Trigonal HfTiNiW3 from first principles

This crystal was modelled from HfTiNi4 (F-43m) by replacing 75% of the Ni by W in an ordered pattern.

Method
We optimised the atoms and lattice with plane-wave r2SCAN in our DFT code, keeping the symmetry. For comparison we relaxed it with the hybrid HSE06 (our DFT code), PBEsol (our DFT code) and the machine-learned potential PET-OMat-S.

Computing times, on virtual CPUs of a shared AMD EPYC server
Method | k-points | One run
r2SCAN (our DFT code) | 9×9×9 | 1.7 min on 1 CPU
PBEsol (our DFT code) | 9×9×9 | 64 s on 1 CPU
SCAN (VASP) | 9×9×9 | not given
MS1 (VASP) | 9×9×9 | not given
HSE06 (our DFT code) | 7×7×7 | 2.1 min on 4 CPUs
PET-OMat-S | n/a | under 1 s on 1 CPU
One run is the wall time to compute the 6-atom cell from scratch, at fixed geometry with those k-points, plus any analysis of its bands, orbitals and charges, which differs between methods.

The properties listed below are for a state with no moment on Ni. HSE06 tends to make a metal's bands too wide and its moments too large, so a GGA is often nearer to measurement. The density of states is a broadened average over interpolated bands, and can be 20% or more from the value at the Fermi level itself.

Structure
The crystal is trigonal (R3m). Its primitive cell in fractional coordinates:
a, b, c = 5.167, 5.167, 5.22 Å; α, β, γ = 60.34°, 60.34°, 60°
Ti 0.7487 0.7487 0.7538
W 0.3751 0.8744 0.3754
W 0.3751 0.3751 0.3754
W 0.8744 0.3751 0.3754
Ni 0.3749 0.3749 0.8753
Hf 0.0018 0.0018 0.9947

Stability
At 0 K, r2SCAN finds no imaginary vibration at the zone centre. Its r2SCAN energy of mixing from HfTiNi4 and HfTiW4 in the F-43m structure is +136 meV/atom.

Properties
Property | r2SCAN | HSE06 | PBEsol | PET-OMat-S
Formation energy (eV/atom) | −0.011 | 0.067 | −0.036 | −0.037
Volume per atom (Å³) | 16.51 | 16.45 | 16.24 | 16.78
Bulk modulus (GPa) | n/a | 219 | 219 | 197
Density of states within 0.4 eV of E_F (states/eV per atom) | 1.00 | 0.77 | 1.05 | n/a
Shear modulus (GPa) | n/a | 72 | 78 | 71
Debye temperature from elasticity (K) | n/a | 297 | 309 | 296

It has no band gap in r2SCAN, and the states at the Fermi level are mainly W d and Ti d. It has none in HSE06 either.